YCu4Al2 (I4/mmm)

The starting structure is a calculated one from the Alexandria database (agm006074438).

We optimised the atoms and lattice with plane-wave r2SCAN in our DFT code, keeping the symmetry. For comparison we relaxed it with PBEsol (our DFT code).

Computing times, on virtual CPUs of a shared AMD EPYC server
Method | k-points | One run
r2SCAN (our DFT code) | 9×9×9 | 52 s on 1 CPU
PBEsol (our DFT code) | 9×9×9 | 32 s on 1 CPU
TM (VASP) | 9×9×9 | not given
r2SCAN+SOC (our DFT code) | 9×9×9 | 54 s on 2 CPUs
HSE06 (our DFT code) | 7×7×7 | 36 s on 4 CPUs
HSE03 (our DFT code) | 7×7×7 | 31 s on 4 CPUs
One run is the wall time to compute the 7-atom cell from scratch, at fixed geometry with those k-points, plus any analysis of its bands, orbitals and charges, which differs between methods.

The resistivity is only the part that phonons cause in a perfect, ordered crystal, by the Boltzmann equation with harmonic phonons and no thermal expansion. In tests, half of 74 compounds measured 1.1 to 2 times r2SCAN's value, or 1.2 to 2.1 times PBEsol's, in part from their defects. A quarter measured more, carbides often several times as much, and a few about a third less than was computed. The mean over directions is the inverse of the mean conductivity, and is near a polycrystal's value.

Property | r2SCAN | PBEsol
Formation energy (eV/atom) | −0.374 | −0.357
Volume per atom (Å³) | 14.72 | 14.51
Resistivity from phonons at 300 K (mean over directions), in μΩ cm | 14.9 | 14.8
Bulk modulus (GPa) | n/a | 121

It has no band gap in r2SCAN. It has none in HSE06 or HSE03 either.

At 0 K, r2SCAN finds no imaginary vibration in a supercell of 56 atoms.

The crystal is tetragonal (I4/mmm). Its primitive cell in JSON:
{"lattice_angstrom": [[-3.1771, 3.1771, 2.5527], [3.1771, -3.1771, 2.5527], [3.1771, 3.1771, -2.5527]], "species": ["Al", "Al", "Cu", "Cu", "Cu", "Cu", "Y"], "fractional": [[0.75, 0.25, 0.5], [0.25, 0.75, 0.5], [0.3098, 0.3098, 0.6196], [0.6902, 0.6902, 0.3804], [0.3098, 0.6902, 0.0], [0.6902, 0.3098, 0.0], [0.0, 0.0, 0.0]]}